Relaxed structures: Ga4AsSb3

One point defect at a time was put into Ga4AsSb3: Sb vacancy (site 1 of 2); As interstitial; Cu interstitial. The perfect cell has 32 atoms. Its lattice was held, and the atoms relaxed.

Ga4AsSb3 (P-4m2), relaxed in r2SCAN (our DFT code):
{"group": "P-4m2", "cell": {"a": 4.262, "c": 12.003}, "sites": [["As", "1c", 0.5, 0.5, 0.5], ["Ga", "2g", 0, 0.5, 0.1293], ["Ga", "2g", 0, 0.5, 0.6125], ["Sb", "1b", 0.5, 0.5, 0], ["Sb", "2e", 0, 0, 0.2584]]}

Ga4AsSb3 (P-4m2), relaxed in PBEsol (our DFT code):
{"group": "P-4m2", "cell": {"a": 4.252, "c": 11.969}, "sites": [["As", "1c", 0.5, 0.5, 0.5], ["Ga", "2g", 0, 0.5, 0.1294], ["Ga", "2g", 0, 0.5, 0.6122], ["Sb", "1b", 0.5, 0.5, 0], ["Sb", "2e", 0, 0, 0.2584]]}

Ga4AsSb3 (P-4m2), relaxed in LDA (CP2K):
{"group": "P-4m2", "cell": {"a": 4.218, "c": 11.864}, "sites": [["As", "1c", 0.5, 0.5, 0.5], ["Ga", "2g", 0, 0.5, 0.1292], ["Ga", "2g", 0, 0.5, 0.6128], ["Sb", "1b", 0.5, 0.5, 0], ["Sb", "2e", 0, 0, 0.2582]]}

A neutral Sb vacancy (site 1 of 2) in Ga4AsSb3 (P-4m2), 32-atom cell, relaxed in r2SCAN (our DFT code):
{"group": "I-4m2", "cell": {"a": 8.523, "c": 24.005}, "sites": [["As", "2c", 0, 0.5, 0.25], ["As", "2d", 0, 0.5, 0.75], ["As", "4e", 0, 0, 0.2525], ["Ga", "8i", 0, 0.2341, 0.9411], ["Ga", "8i", 0, 0.2485, 0.1945], ["Ga", "8i", 0, 0.25, 0.4347], ["Ga", "8i", 0, 0.2549, 0.6917], ["Sb", "2b", 0, 0, 0.5], ["Sb", "4f", 0, 0.5, 0.001], ["Sb", "16j", 0.2457, 0.2463, 0.8725]]}

A neutral Sb vacancy (site 1 of 2) in Ga4AsSb3 (P-4m2), 32-atom cell, relaxed in PBEsol (our DFT code):
{"group": "I-4m2", "cell": {"a": 8.504, "c": 23.938}, "sites": [["As", "2c", 0, 0.5, 0.25], ["As", "2d", 0, 0.5, 0.75], ["As", "4e", 0, 0, 0.2553], ["Ga", "8i", 0, 0.1996, 0.9555], ["Ga", "8i", 0, 0.2467, 0.1945], ["Ga", "8i", 0, 0.2557, 0.433], ["Ga", "8i", 0, 0.258, 0.689], ["Sb", "2b", 0, 0, 0.5], ["Sb", "4f", 0, 0.5, 0.5024], ["Sb", "16j", 0.2339, 0.2429, 0.8757]]}

A neutral Sb vacancy (site 1 of 2) in Ga4AsSb3 (P-4m2), 32-atom cell, relaxed in LDA (CP2K):
{"group": "I-4m2", "cell": {"a": 8.435, "c": 23.728}, "sites": [["As", "2c", 0, 0.5, 0.25], ["As", "2d", 0, 0.5, 0.75], ["As", "4e", 0, 0, 0.2538], ["Ga", "8i", 0, 0.2246, 0.9442], ["Ga", "8i", 0, 0.2478, 0.1945], ["Ga", "8i", 0, 0.2513, 0.4347], ["Ga", "8i", 0, 0.2565, 0.6903], ["Sb", "2b", 0, 0, 0.5], ["Sb", "4f", 0, 0.5, 0.0004], ["Sb", "16j", 0.2433, 0.2447, 0.8735]]}

A neutral As interstitial in Ga4AsSb3 (P-4m2), 32-atom cell, relaxed in r2SCAN (our DFT code):
33
Lattice="0 8.5233 0 -8.5233 0 0 4.2616 4.2616 12.0027" pbc="T T T"
Sb -2.21 2.163 0.034
Sb -6.434 6.542 0.009
As -6.603 1.261 1.212
Ga -4.257 6.428 1.483
Ga -0.062 6.502 1.576
Ga -4.297 2.129 1.773
Ga -0.173 2.243 1.772
Sb -4.283 4.367 3.098
Sb -0.072 4.409 3.171
Sb -4.197 8.425 3.175
Sb -0.16 8.535 3.242
Ga -6.41 4.328 4.617
Ga -6.41 8.473 4.572
Ga -2.193 4.307 4.701
Ga -2.192 8.437 4.839
As -6.31 2.13 5.804
As -2.144 2.145 6
As 2.114 6.415 6.006
As -2.174 6.342 6.146
Ga 0.13 10.638 7.104
Ga -4.305 10.676 7.302
Ga -4.321 6.4 7.39
Ga 0.012 6.395 7.385
Sb 0.171 4.142 8.715
Sb 0.012 8.642 8.766
Sb -4.308 4.26 8.887
Sb -4.333 8.561 8.874
Ga -2.011 4.119 10.12
Ga -2.156 8.807 10.299
Ga 2.068 8.536 10.421
Ga 2.131 4.275 10.482
Sb -1.329 6.482 11.094
Sb 2.126 10.653 11.974

A neutral As interstitial in Ga4AsSb3 (P-4m2), 32-atom cell, relaxed in PBEsol (our DFT code):
33
Lattice="0 8.5036 0 -8.5036 0 0 4.2518 4.2518 11.9689" pbc="T T T"
Sb -2.201 2.162 0.034
Sb -6.438 6.534 0.03
As -6.566 1.17 1.173
Ga -4.243 6.418 1.466
Ga -0.077 6.499 1.593
Ga -0.123 2.25 1.713
Ga -4.286 2.138 1.767
Sb -4.283 4.37 3.089
Sb -0.062 4.391 3.154
Sb -4.195 8.41 3.158
Sb -0.167 8.549 3.224
Ga -6.398 4.321 4.619
Ga -6.406 8.453 4.555
Ga -2.188 4.28 4.676
Ga -2.194 8.422 4.832
As -6.278 2.122 5.79
As -2.138 2.14 5.989
As 2.099 6.405 5.994
As -2.166 6.316 6.117
Ga 0.135 10.617 7.074
Ga -4.284 10.653 7.3
Ga -4.311 6.387 7.356
Ga 0.001 6.387 7.375
Sb 0.152 4.131 8.699
Sb -0.02 8.633 8.746
Sb -4.314 4.264 8.869
Sb -4.324 8.531 8.854
Ga -2.031 4.116 10.119
Ga -2.173 8.773 10.315
Ga 2.046 8.508 10.375
Ga 2.108 4.266 10.459
Sb -1.208 6.474 11.055
Sb 2.127 10.618 11.932

A neutral As interstitial in Ga4AsSb3 (P-4m2), 32-atom cell, relaxed in LDA (CP2K):
33
Lattice="0 8.4352 0 -8.4352 0 0 4.2176 4.2176 11.8642" pbc="T T T"
Sb -2.167 2.143 0.03
Sb -6.384 6.493 0.027
As -6.502 1.159 1.179
Ga -4.212 6.364 1.458
Ga -0.074 6.44 1.572
Ga -4.226 2.114 1.744
Ga -0.122 2.22 1.705
Sb -4.247 4.326 3.057
Sb -0.059 4.351 3.12
Sb -4.158 8.341 3.135
Sb -0.17 8.468 3.197
Ga -6.355 8.387 4.508
Ga -2.168 4.249 4.626
Ga -6.346 4.286 4.568
Ga -2.175 8.351 4.791
As -6.237 2.107 5.737
As -2.123 2.124 5.935
As 2.084 6.354 5.939
As -2.146 6.263 6.069
Ga 0.129 10.534 7.022
Ga -4.257 10.567 7.234
Ga -4.276 6.334 7.3
Ga 0.006 6.334 7.316
Sb 0.151 4.1 8.629
Sb -0.016 8.562 8.673
Sb -4.281 4.224 8.789
Sb -4.293 8.467 8.774
Ga -2.017 4.096 10.026
Ga -2.161 8.718 10.216
Ga 2.032 8.444 10.289
Ga 2.095 4.229 10.368
Sb -1.238 6.434 10.96
Sb 2.106 10.535 11.832

A neutral Cu interstitial in Ga4AsSb3 (P-4m2), 32-atom cell, relaxed in r2SCAN (our DFT code):
33
Lattice="0 8.5233 0 -8.5233 0 0 4.2616 4.2616 12.0027" pbc="T T T"
Sb -2.131 2.05 0.071
Sb -6.392 2.106 0.077
Sb -2.131 6.345 0.074
Sb -6.392 6.44 0.111
Ga -4.264 2.091 1.627
Ga 0.003 2.091 1.627
Ga -4.253 6.359 1.639
Ga -0.008 6.359 1.639
Sb -4.272 4.223 3.169
Sb 0.011 4.223 3.169
Sb -4.262 8.487 3.173
Sb 0.001 8.487 3.173
Ga -2.131 4.236 4.69
Ga -6.392 4.292 4.742
Ga -6.392 8.471 4.721
Ga -2.131 8.455 4.704
As -2.131 10.606 5.998
As 2.131 10.617 6.037
As -2.131 6.341 6.051
As 2.131 6.387 6.091
Ga -4.251 6.329 7.394
Ga -0.011 6.329 7.394
Ga -4.186 10.629 7.366
Ga -0.075 10.629 7.366
Cu 2.131 9.722 8.332
Sb -4.258 4.21 8.957
Sb -0.003 4.21 8.957
Sb -4.19 8.446 8.973
Sb -0.071 8.446 8.973
Ga 2.131 4.189 10.498
Ga -2.131 4.259 10.5
Ga 2.131 8.453 10.556
Ga -2.131 8.564 10.636

A neutral Cu interstitial in Ga4AsSb3 (P-4m2), 32-atom cell, relaxed in PBEsol (our DFT code):
33
Lattice="0 8.5036 0 -8.5036 0 0 4.2518 4.2518 11.9689" pbc="T T T"
Sb -2.126 2.03 0.065
Sb -6.378 2.11 0.066
Sb -2.126 6.319 0.079
Sb -6.378 6.431 0.109
Ga -4.256 2.084 1.616
Ga 0.004 2.084 1.616
Ga -4.246 6.339 1.637
Ga -0.005 6.339 1.637
Sb -4.264 4.206 3.161
Sb 0.013 4.206 3.161
Sb -4.255 8.466 3.161
Sb 0.003 8.466 3.161
Ga -2.126 4.228 4.677
Ga -6.378 4.27 4.733
Ga -2.126 8.429 4.686
Ga -6.378 8.453 4.709
As -2.126 6.325 6.036
As -2.126 10.577 5.97
As 2.126 10.59 6.031
As 2.126 6.369 6.07
Ga -4.176 10.598 7.34
Ga -0.075 10.598 7.34
Ga -4.246 6.313 7.372
Ga -0.006 6.313 7.372
Cu 2.126 9.813 8.388
Sb -4.249 4.193 8.927
Sb -0.003 4.193 8.927
Sb -4.192 8.429 8.944
Sb -0.06 8.429 8.944
Ga 2.126 4.158 10.462
Ga -2.126 4.253 10.468
Ga 2.126 8.425 10.528
Ga -2.126 8.554 10.591

A neutral Cu interstitial in Ga4AsSb3 (P-4m2), 32-atom cell, relaxed in LDA (CP2K):
33
Lattice="0 8.4352 0 -8.4352 0 0 4.2176 4.2176 11.8642" pbc="T T T"
Sb -2.109 2.011 0.06
Sb -6.326 2.088 0.067
Sb -2.109 6.267 0.082
Sb -6.326 6.36 0.099
Ga -4.219 2.065 1.598
Ga 0.002 2.065 1.598
Ga -4.217 6.286 1.619
Ga -0.001 6.286 1.619
Sb -4.228 4.171 3.128
Sb 0.01 4.171 3.128
Sb -4.221 8.396 3.129
Sb 0.003 8.396 3.129
Ga -2.109 4.192 4.631
Ga -2.109 8.36 4.638
Ga -6.326 4.221 4.68
Ga -6.326 8.381 4.661
As -2.109 10.49 5.918
As -2.109 6.274 5.983
As 2.109 6.307 6.008
As 2.109 10.5 5.982
Ga -4.216 6.263 7.31
Ga -0.002 6.263 7.31
Ga -4.145 10.511 7.282
Ga -0.073 10.511 7.282
Cu 2.109 9.841 8.385
Sb -4.212 4.161 8.851
Sb -0.006 4.161 8.851
Sb -4.166 8.361 8.864
Sb -0.052 8.361 8.864
Ga 2.109 4.118 10.367
Ga -2.109 4.211 10.384
Ga 2.109 8.36 10.436
Ga -2.109 8.469 10.484
